CeCoO3 (R-3c)

This crystal was modelled from LaCoO3 (R-3c) by replacing La by Ce.

Method
The geometry is from PBEsol (GPAW, 800 eV cutoff) under symmetry constraints. Values from the machine-learned potential PET-OMat-S follow a separate relaxation.

Computing times, on virtual CPUs of a shared server
Method | k-points | One run
PBEsol (GPAW) | 7×7×7 | 4.7 min on 8 CPUs
PET-OMat-S | n/a | under 1 s on 1 CPU
One run is the wall time to compute the 10-atom cell from scratch, at fixed geometry with those k-points, plus any analysis of its bands, orbitals and charges, which differs between methods.

A machine-learned potential finds that this structure, once disturbed, distorts and gains at least 76 meV per atom. PBEsol often misses the gap of magnetic compounds like this one. The spins were started parallel, and another order may lie lower.

Properties
Property | PBEsol | PET-OMat-S
Formation energy (eV/atom) | −2.322 | n/a
Spin moment per atom (μB) | 0.20 | n/a
Volume per atom (Å³) | 10.63 | 11.65

It has no band gap in PBEsol.

Stability
At 0 K, PET-OMat-S finds it unstable against strain.

Structure
data_CeCoO3
_symmetry_space_group_name_H-M 'R-3c'
_symmetry_Int_Tables_number 167
_cell_length_a 5.442
_cell_length_b 5.442
_cell_length_c 12.437
_cell_angle_alpha 90
_cell_angle_beta 90
_cell_angle_gamma 120
loop_
_atom_site_label
_atom_site_fract_x
_atom_site_fract_y
_atom_site_fract_z
O1 0 0.5867 0.25
Co1 0 0 0
Ce1 0 0 0.25

Co has 6 O at 1.94 Å.